Relaxed structures: Cd2PCl

Biaxial strain was applied to Cd2PCl in the (0001) plane. Positive strain is tensile. Indices refer to the conventional cell of the ordered crystal (R3m). The atoms and the rest of the lattice relaxed, so that the only stress is the imposed one.

Cd2PCl (R3m), +0.8% biaxial strain in the (0001) plane, relaxed in PBEsol (VASP):
{"group": "R3m", "cell": {"a": 4.324, "c": 20.391}, "sites": [["Cd", "3a", 0, 0, 0.5235], ["Cd", "3a", 0, 0, 0.9854], ["Cl", "3a", 0, 0, 0.3752], ["P", "3a", 0, 0, 0.8659]]}

Cd2PCl (R3m), +1.6% biaxial strain in the (0001) plane, relaxed in PBEsol (VASP):
{"group": "R3m", "cell": {"a": 4.358, "c": 20.255}, "sites": [["Cd", "3a", 0, 0, 0.5236], ["Cd", "3a", 0, 0, 0.9858], ["Cl", "3a", 0, 0, 0.3751], ["P", "3a", 0, 0, 0.8655]]}

Cd2PCl (R3m), +2.4% biaxial strain in the (0001) plane, relaxed in PBEsol (VASP):
{"group": "R3m", "cell": {"a": 4.392, "c": 20.121}, "sites": [["Cd", "3a", 0, 0, 0.0137], ["Cd", "3a", 0, 0, 0.4763], ["Cl", "3a", 0, 0, 0.6251], ["P", "3a", 0, 0, 0.1349]]}

Cd2PCl (R3m), +2.4% biaxial strain in the (0001) plane, other dimensions held, relaxed in PBEsol (VASP):
{"group": "R3m", "cell": {"a": 4.392, "c": 20.533}, "sites": [["Cd", "3a", 0, 0, 0.0146], ["Cd", "3a", 0, 0, 0.4758], ["Cl", "3a", 0, 0, 0.6259], ["P", "3a", 0, 0, 0.1337]]}
